Relaxed structures: Ti2W2AlC3

The amount of Ge in Ti2W2AlC3 was varied, by putting it in place of one Al atom (next to 6 Al and 6 Ti) in cells of 48 and 32 atoms. In each cell the atoms and the lattice relaxed.

Ge substituting for Al (next to 6 Al and 6 Ti) in Ti2W2AlC3 (P3m1), 16.7% Ge, relaxed in r2SCAN (VASP):
{"group": "P31m", "cell": {"a": 5.286, "c": 23.582}, "sites": [["Al", "2b", "1/3", "2/3", 0.2505], ["Al", "3c", 0, 0.3332, 0.7485], ["C", "1a", 0, 0, 0.6068], ["C", "1a", 0, 0, 0.8911], ["C", "2b", "1/3", "2/3", 0.6068], ["C", "2b", "1/3", "2/3", 0.891], ["C", "3c", 0, 0.3338, 0.3905], ["C", "3c", 0, 0.3342, 0.1102], ["C", "3c", 0, 0.6667, 0.0007], ["C", "3c", 0, 0.6669, 0.499], ["Ge", "1a", 0, 0, 0.2505], ["Ti", "3c", 0, 0.3334, 0.5542], ["Ti", "3c", 0, 0.6668, 0.8445], ["Ti", "3c", 0, 0.6685, 0.1569], ["Ti", "3c", 0, 0.6689, 0.344], ["W", "1a", 0, 0, 0.058], ["W", "1a", 0, 0, 0.4447], ["W", "2b", "1/3", "2/3", 0.0581], ["W", "2b", "1/3", "2/3", 0.4443], ["W", "3c", 0, 0.3334, 0.9434], ["W", "3c", 0, 0.6667, 0.6572]]}

Ge substituting for Al (next to 6 Al and 6 Ti) in Ti2W2AlC3 (P3m1), 16.7% Ge, relaxed in PBE (GPAW):
{"group": "P31m", "cell": {"a": 5.298, "c": 23.652}, "sites": [["Al", "2b", "1/3", "2/3", 0.2504], ["Al", "3c", 0, 0.3332, 0.7487], ["C", "1a", 0, 0, 0.6067], ["C", "1a", 0, 0, 0.8912], ["C", "2b", "1/3", "2/3", 0.6067], ["C", "2b", "1/3", "2/3", 0.8912], ["C", "3c", 0, 0.3338, 0.3908], ["C", "3c", 0, 0.3342, 0.1099], ["C", "3c", 0, 0.6667, 0.0006], ["C", "3c", 0, 0.6669, 0.4991], ["Ge", "1a", 0, 0, 0.2505], ["Ti", "3c", 0, 0.3334, 0.5543], ["Ti", "3c", 0, 0.6668, 0.8448], ["Ti", "3c", 0, 0.6685, 0.1564], ["Ti", "3c", 0, 0.6689, 0.3443], ["W", "1a", 0, 0, 0.0576], ["W", "1a", 0, 0, 0.4448], ["W", "2b", "1/3", "2/3", 0.0578], ["W", "2b", "1/3", "2/3", 0.4445], ["W", "3c", 0, 0.3334, 0.9436], ["W", "3c", 0, 0.6667, 0.6569]]}

Ge substituting for Al (next to 6 Al and 6 Ti) in Ti2W2AlC3 (P3m1), 25% Ge, relaxed in r2SCAN (VASP):
32
Lattice="-1.5276 -2.6458 0 3.0551 0 0 0 0 47.0091" pbc="T T T"
C 1.528 -0.882 0.105
W 0 -1.764 1.466
C 0 0 2.684
Ti 1.528 -0.882 3.783
Ge 0 -1.764 5.884
Ti 1.528 -0.882 7.985
C 0 0 9.08
W 0 -1.764 10.343
C 1.528 -0.882 11.634
Ti 0 0 12.933
C 0 -1.764 14.173
W 1.528 -0.882 15.362
Al 0 0 17.509
Ti 1.528 -0.882 19.775
C 0 -1.764 20.871
W 0 0 22.104
C 1.528 -0.882 23.453
W 0 -1.764 24.805
C 0 0 26.041
Ti 1.528 -0.882 27.138
Al 0 -1.764 29.396
Ti 1.528 -0.882 31.65
C 0 0 32.742
W 0 -1.764 34.016
C 1.528 -0.882 35.305
Ti 0 0 36.597
C 0 -1.764 37.843
W 1.528 -0.882 39.034
Al 0 0 41.18
Ti 1.528 -0.882 43.438
C 0 -1.764 44.538
W 0 0 45.773

Ge substituting for Al (next to 6 Al and 6 Ti) in Ti2W2AlC3 (P3m1), 25% Ge, relaxed in PBE (GPAW):
32
Lattice="-1.531 -2.6517 0 3.062 0 0 0 0 47.1609" pbc="T T T"
C 1.531 -0.884 0.095
W 0 -1.768 1.452
C 0 0 2.675
Ti 1.531 -0.884 3.775
Ge 0 -1.768 5.901
Ti 1.531 -0.884 8.028
C 0 0 9.128
W 0 -1.768 10.39
C 1.531 -0.884 11.683
Ti 0 0 12.986
C 0 -1.768 14.227
W 1.531 -0.884 15.413
Al 0 0 17.58
Ti 1.531 -0.884 19.855
C 0 -1.768 20.95
W 0 0 22.187
C 1.531 -0.884 23.535
W 0 -1.768 24.885
C 0 0 26.126
Ti 1.531 -0.884 27.222
Al 0 -1.768 29.49
Ti 1.531 -0.884 31.753
C 0 0 32.846
W 0 -1.768 34.121
C 1.531 -0.884 35.413
Ti 0 0 36.707
C 0 -1.768 37.955
W 1.531 -0.884 39.144
Al 0 0 41.309
Ti 1.531 -0.884 43.575
C 0 -1.768 44.675
W 0 0 45.914
